TaV2N3 (I4/mmm)

TaV2N3 was derived from TaNb2N3 (I4/mmm; itself made from NbN by substitution) by replacing Nb by V.

VASP relaxed the cell in r2SCAN, with PBE PAW potentials (N, V_sv, Ta_pv), a 520 eV cutoff, Gaussian smearing of 0.1 eV. A copy was also relaxed with PBEsol (VASP) and the machine-learned potential PET-OMat-S.

Computing times, on virtual CPUs of a shared server
Method | k-points | One run
r2SCAN (VASP) | 12×12×12 | 5.8 min on 1 CPU
PBEsol (VASP) | 12×12×12 | 1.9 min on 1 CPU
PET-OMat-S | n/a | under 1 s on 1 CPU
One run is the wall time to compute the 6-atom cell from scratch, at fixed geometry with those k-points, plus any analysis of its bands, orbitals and charges, which differs between methods.

A machine-learned potential finds that this structure, once disturbed, distorts and gains at least 20 meV per atom. The density of states is a broadened average over interpolated bands, and can be 20% or more from the value at the Fermi level itself.

Formation energy (eV/atom): r2SCAN gives −1.132, PBEsol gives −1.155, PET-OMat-S gives −1.025
Volume per atom (Å³): r2SCAN gives 9.53, PBEsol gives 9.32, PET-OMat-S gives 9.66
Density of states at E_F (states/eV per atom): r2SCAN gives 0.71, PBEsol gives 0.72

It has no band gap in r2SCAN, and the states at the Fermi level are mainly V d.

At 0 K, PET-OMat-S finds it unstable, with imaginary vibration at the zone centre (down to 41i cm⁻¹).

data_TaV2N3
_symmetry_space_group_name_H-M 'I4/mmm'
_symmetry_Int_Tables_number 139
_cell_length_a 2.999
_cell_length_b 2.999
_cell_length_c 12.712
_cell_angle_alpha 90
_cell_angle_beta 90
_cell_angle_gamma 90
loop_
_atom_site_label
_atom_site_fract_x
_atom_site_fract_y
_atom_site_fract_z
N1 0 0 0.3342
N2 0 0 0
V1 0 0 0.1784
Ta1 0 0 0.5